Hexagonal Ca3ZnO4 from first principles

This crystal was derived from Mg3ZnO4 (P-6m2; itself made from MgO by substitution) by replacing Mg by Ca.

VASP relaxed the cell in r2SCAN, with PBE PAW potentials (O, Ca_sv, Zn), a 520 eV cutoff, Gaussian smearing of 0.1 eV. That geometry also served for the hybrid HSE06@PBE (GPAW). A copy was also relaxed with PBE (VASP).

Computing times, on virtual CPUs of a shared server
Method | k-points | One run
r2SCAN (VASP) | 11×11×4 | not given
r2SCAN (GPAW) | 11×11×4 | 15 min on 8 CPUs
PBE (VASP) | 11×11×4 | not given
rSCAN (GPAW) | 11×11×4 | 13 min on 6 CPUs
HSE06@PBE (GPAW) | 6×6×2 | 5.3 min on 4 CPUs
One run is the wall time to compute the 8-atom cell from scratch, at fixed geometry with those k-points, plus any analysis of its bands, orbitals and charges, which differs between methods.

A machine-learned potential finds that this structure, once disturbed, distorts and gains at least 16 meV per atom.

Property | Method and value
Band gap (eV) | r2SCAN gives 2.54, HSE06@PBE gives 3.57, PBE gives 2.08
Formation energy (eV/atom) | r2SCAN gives −2.682, PBE gives −2.464
Volume per atom (Å³) | r2SCAN gives 15.33, PBE gives 15.66
Bulk modulus (GPa) | PBE gives 89
Harmonic-mean electron mass (m_e) | r2SCAN gives 0.411, PBE gives 0.399
Harmonic-mean hole mass (m_e) | r2SCAN gives 1.99, PBE gives 2.08

In r2SCAN the gap is indirect; the valence edge is mainly O p; the conduction edge is mainly Zn s and O s.

At 0 K, PBE finds no imaginary vibration at the zone centre, though the machine-learned potential MACE-MPA-0 finds it unstable, with imaginary vibration in a supercell of 32 atoms (down to 48i cm⁻¹).

The crystal is hexagonal (P-6m2). Its primitive cell in POSCAR format:
Ca3ZnO4
1.0
3.9175 0 0
-1.9588 3.3927 0
0 0 9.2294
O Ca Zn
4 3 1
Direct
0.6667 0.3333 0.7662
0.3333 0.6667 0
0.6667 0.3333 0.2338
0.3333 0.6667 0.5
0.3333 0.6667 0.7618
0.6667 0.3333 0.5
0.3333 0.6667 0.2382
0.6667 0.3333 0